Relaxed structures: Ta2NbW5

The Nb and Ta atoms of Ta2NbW5 were arranged in different patterns on the sites that they share. All patterns used one cell of 16 atoms with 6 of these sites, and the atoms and the lattice relaxed.

Ta2NbW5 (Fmmm), relaxed in r2SCAN (our DFT code):
{"group": "Fmmm", "cell": {"a": 6.414, "b": 6.418, "c": 12.851}, "sites": [["Nb", "4a", 0, 0, 0], ["Ta", "8i", 0, 0, 0.2498], ["W", "4b", 0, 0, 0.5], ["W", "16j", 0.25, 0.25, 0.1233]]}

Ta2NbW5 (Fmmm), relaxed in PBEsol (our DFT code):
{"group": "Fmmm", "cell": {"a": 6.375, "b": 6.385, "c": 12.784}, "sites": [["Nb", "4a", 0, 0, 0], ["Ta", "8i", 0, 0, 0.2499], ["W", "4b", 0, 0, 0.5], ["W", "16j", 0.25, 0.25, 0.1235]]}

Ta2NbW5 (Fmmm), relaxed in SOGGA (VASP):
{"group": "Fmmm", "cell": {"a": 6.367, "b": 6.374, "c": 12.765}, "sites": [["Nb", "4a", 0, 0, 0], ["Ta", "8i", 0, 0, 0.2499], ["W", "4b", 0, 0, 0.5], ["W", "16j", 0.25, 0.25, 0.1234]]}

Ta2NbW5 (Fmm2), relaxed in r2SCAN (our DFT code):
{"group": "Fmm2", "cell": {"a": 6.415, "b": 6.418, "c": 12.852}, "sites": [["Nb", "4a", 0, 0, 0.7507], ["Ta", "4a", 0, 0, 0.0004], ["Ta", "4a", 0, 0, 0.2493], ["W", "4a", 0, 0, 0.4996], ["W", "8b", 0.25, 0.25, 0.1236], ["W", "8b", 0.25, 0.25, 0.3764]]}

Ta2NbW5 (Fmm2), relaxed in PBEsol (our DFT code):
{"group": "Fmm2", "cell": {"a": 6.375, "b": 6.386, "c": 12.786}, "sites": [["Nb", "4a", 0, 0, 0.7504], ["Ta", "4a", 0, 0, 0.0003], ["Ta", "4a", 0, 0, 0.2496], ["W", "4a", 0, 0, 0.4997], ["W", "8b", 0.25, 0.25, 0.1238], ["W", "8b", 0.25, 0.25, 0.3762]]}

Ta2NbW5 (Fmm2), relaxed in SOGGA (VASP):
{"group": "Fmm2", "cell": {"a": 6.367, "b": 6.374, "c": 12.765}, "sites": [["Nb", "4a", 0, 0, 0.7504], ["Ta", "4a", 0, 0, 0.0003], ["Ta", "4a", 0, 0, 0.2496], ["W", "4a", 0, 0, 0.4997], ["W", "8b", 0.25, 0.25, 0.1239], ["W", "8b", 0.25, 0.25, 0.3761]]}

Ta2NbW5 (Amm2), relaxed in PBEsol (our DFT code):
{"group": "Amm2", "cell": {"a": 6.386, "b": 6.375, "c": 12.785}, "sites": [["Nb", "2a", 0, 0, 0.0001], ["Nb", "2b", 0.5, 0, 0.7495], ["Ta", "2a", 0, 0, 0.25], ["Ta", "2a", 0, 0, 0.75], ["Ta", "2b", 0.5, 0, 0.2506], ["Ta", "2b", 0.5, 0, 0.4996], ["W", "2a", 0, 0, 0.4999], ["W", "2b", 0.5, 0, 0.0004], ["W", "8f", 0.2499, 0.2499, 0.1236], ["W", "8f", 0.25, 0.2494, 0.8764]]}

Ta2NbW5 (Amm2), relaxed in SOGGA (VASP):
{"group": "Amm2", "cell": {"a": 6.375, "b": 6.367, "c": 12.764}, "sites": [["Nb", "2a", 0, 0, 0.9999], ["Nb", "2b", 0.5, 0, 0.2505], ["Ta", "2a", 0, 0, 0.25], ["Ta", "2a", 0, 0, 0.75], ["Ta", "2b", 0.5, 0, 0.5004], ["Ta", "2b", 0.5, 0, 0.7495], ["W", "2a", 0, 0, 0.5001], ["W", "2b", 0.5, 0, 0.9996], ["W", "8f", 0.2499, 0.2499, 0.8764], ["W", "8f", 0.25, 0.2493, 0.1236]]}

Ta2NbW5 (Cmmm), relaxed in PBEsol (our DFT code):
{"group": "Cmmm", "cell": {"a": 6.375, "b": 12.786, "c": 6.386}, "sites": [["Nb", "4j", 0, 0.2504, 0.5], ["Ta", "2a", 0, 0, 0], ["Ta", "2c", 0, 0.5, 0.5], ["Ta", "4i", 0, 0.2495, 0], ["W", "2b", 0, 0.5, 0], ["W", "2d", 0, 0, 0.5], ["W", "16r", 0.25, 0.3762, 0.2503]]}

Ta2NbW5 (Cmmm), relaxed in SOGGA (VASP):
{"group": "Cmmm", "cell": {"a": 6.367, "b": 12.765, "c": 6.375}, "sites": [["Nb", "4j", 0, 0.2503, 0.5], ["Ta", "2a", 0, 0, 0], ["Ta", "2c", 0, 0.5, 0.5], ["Ta", "4i", 0, 0.2495, 0], ["W", "2b", 0, 0.5, 0], ["W", "2d", 0, 0, 0.5], ["W", "16r", 0.25, 0.3761, 0.2504]]}
